Relaxed structures: CuInSeS

Films of CuInSeS with (010) faces were cut to different thicknesses. Each has the bulk's composition, and bare surfaces. Indices refer to the conventional cell of the ordered crystal (Cc). The in-plane lattice was held at the bulk's, and all atoms relaxed.

The (010) surface of CuInSeS (Cc), 4.0 Å film, relaxed in r2SCAN (VASP):
8
Lattice="6.9639 0.0015 0 -2.3607 6.5473 0 0 0 15.2909" pbc="T T F"
S 2.367 5.322 6.434
Se 0.214 2.54 6.541
In 6.474 0.212 7.286
Cu 2.483 3.387 7.469
Cu 3.663 0.113 7.822
In 5.294 3.486 8.005
Se -0.967 5.814 8.75
S 3.548 2.048 8.856

The (010) surface of CuInSeS (Cc), 4.0 Å film, relaxed in PBEsol (GPAW):
8
Lattice="6.9173 0 0 -2.3463 6.5078 0 0 0 15.2909" pbc="T T F"
S 2.35 5.276 6.429
Se 0.235 2.548 6.548
In 6.426 0.221 7.289
Cu 2.448 3.345 7.468
Cu 3.621 0.091 7.823
In 5.253 3.475 8.002
Se -0.939 5.802 8.743
S 3.523 2.022 8.862

The (010) surface of CuInSeS (Cc), 8.0 Å film, relaxed in r2SCAN (VASP):
16
Lattice="6.9639 0.0015 0 -2.3607 6.5473 0 0 0 19.2689" pbc="T T F"
S 2.174 5.529 6.448
Se 0.086 2.504 6.474
In 6.544 0.065 7.113
Cu 2.162 3.473 7.236
Cu 1.386 6.539 8.311
S 3.509 2.296 8.561
In -1.124 3.236 8.648
Se -0.987 5.826 8.799
Se 2.495 5.826 10.47
In 2.358 3.237 10.621
S 0.027 2.295 10.708
Cu -2.095 6.539 10.958
Cu 5.644 3.474 12.033
In 3.062 0.064 12.156
Se 3.568 2.505 12.795
S -1.308 5.528 12.821

The (010) surface of CuInSeS (Cc), 8.0 Å film, relaxed in PBEsol (GPAW):
16
Lattice="6.9173 0 0 -2.3463 6.5078 0 0 0 19.2689" pbc="T T F"
S 2.149 5.485 6.446
Se 0.08 2.497 6.493
In 6.482 0.071 7.17
Cu 2.13 3.448 7.263
Cu 1.391 6.489 8.318
S 3.487 2.266 8.553
In -1.113 3.222 8.671
Se -0.955 5.808 8.828
Se 2.504 5.808 10.441
In 2.346 3.222 10.598
S 0.029 2.266 10.716
Cu -2.067 6.489 10.951
Cu 5.589 3.448 12.006
In 3.023 0.071 12.099
Se 3.539 2.497 12.776
S -1.31 5.485 12.823

The (010) surface of CuInSeS (Cc), 11.9 Å film, relaxed in r2SCAN (VASP):
24
Lattice="6.9639 0.0015 0 -2.3607 6.5473 0 0 0 23.2469" pbc="T T F"
Se 0.061 2.523 6.463
S 2.146 5.525 6.451
In 6.51 0.086 7.093
Cu 2.142 3.471 7.243
Cu 1.349 6.537 8.304
S 3.497 2.285 8.552
In -1.151 3.268 8.634
Se -1.016 5.852 8.765
Se 2.406 5.779 10.463
In 2.326 3.17 10.605
S -0.043 2.361 10.711
Cu 0.097 0.072 10.754
Cu -1.084 3.346 12.493
S -1.223 5.635 12.536
In 1.146 6.444 12.642
Se 3.587 2.505 12.784
Se 0.164 2.578 14.482
In -2.331 6.542 14.613
S 2.317 5.558 14.694
Cu 2.529 3.264 14.943
Cu 3.322 0.197 16.004
In 5.329 3.36 16.154
S 3.327 2.251 16.796
Se -1.119 5.796 16.784

The (010) surface of CuInSeS (Cc), 11.9 Å film, relaxed in PBEsol (GPAW):
24
Lattice="6.9173 0 0 -2.3463 6.5078 0 0 0 23.2469" pbc="T T F"
Se 0.055 2.512 6.49
S 2.125 5.474 6.462
In 6.449 0.089 7.162
Cu 2.11 3.437 7.282
Cu 1.356 6.493 8.313
S 3.476 2.257 8.566
In -1.139 3.257 8.66
Se -0.982 5.834 8.797
Se 2.393 5.753 10.45
In 2.309 3.15 10.611
Cu 0.093 0.073 10.737
S -0.054 2.344 10.734
Cu -1.08 3.327 12.51
S -1.227 5.598 12.512
In 1.136 6.404 12.636
Se 3.567 2.499 12.797
Se 0.191 2.58 14.45
In 0.035 0.003 14.587
S 2.303 5.511 14.681
Cu 2.529 3.239 14.934
Cu 3.283 0.183 15.965
In 5.276 3.343 16.085
S 3.298 2.22 16.785
Se -1.119 5.766 16.757
